Crystal record: CrFe2V2Si3 (Ibam)

The starting structure is that of Cr3V2Si3 (Ibam), with the Cr on one of its sites replaced by Fe.

Method
VASP relaxed the atoms and the lattice in PBE, with PBE PAW potentials (Si, V_pv, Cr_pv, Fe_pv), a 520 eV cutoff, Gaussian smearing of 0.1 eV and 6×6×6 k-points along the computed cell's own vectors. The spins are collinear and spin–orbit coupling is left out, so no moment has an orbital part. An atom's moment is the part within a sphere round it, so the atoms' moments needn't add up to the cell's. In a test, such moments on V to Ni lay typically 0.2 to 0.4 μB from measured ordered moments. In a test, a search of spin orders like the one below ended with antiparallel spins for three in four known antiferromagnets, and with parallel ones for seven in eight ferromagnets.

Computing times, on virtual CPUs of a shared Intel Xeon server
Method | k-points | Work | Runs | Total CPU time
PBE (VASP) | 6×6×6 | 1 cell of 16 atoms, relaxed | 4 | 2.6 h
A total includes any relaxation, mostly from another method's geometry, and further runs for band edges, spin states, other properties or references, whose cells and meshes can differ.

The PBE formation energy is against the pure elements, each relaxed by the same method, and has no fitted corrections. In a test on known compounds, such values lay typically 0.05 eV per atom from measured enthalpies, and over 0.18 in one case of ten. It doesn't show whether the crystal is stable against other compounds.

Structure
The crystal is orthorhombic, Ibam (No. 72), with a = 9.092 Å, b = 9.185 Å, c = 4.637 Å. These and the sites are of the conventional cell, and the computed one has 16 atoms.

Element | Site | Position | Spin moment in PBE (μB)
Si | 4a | 0, 0, 1/4 | −0.03
Si | 8j | 0.3385, 0.1704, 0 | −0.03
V | 8j | 0.2697, 0.4260, 0 | 0.18
Cr | 4b | 0, 1/2, 1/4 | 0.22
Fe | 8j | 0.0770, 0.2201, 0 | 1.63

Results
Net spin moment of the 16-atom cell: PBE gives 7.35 μB
Formation energy: PBE gives −0.415 eV/atom
Volume: PBE gives 12.10 Å³ per atom

In PBE the state given has parallel spins, and no gap or one of under 0.1 eV. Its spins started with sizes of 2.5 μB on V, 3 μB on Cr and 3 μB on Fe. The crystal was first relaxed from a start with parallel spins, and two other patterns of signs were then tried at that geometry. The first state is the one given. The nearest other had antiparallel spins that cancel, and lay 28 meV per atom of Fe above it. An order that wasn't tried may lie lower. The relaxation kept the symmetry of the atoms and their starting spins. Any distortions of under 0.02 Å were then averaged out.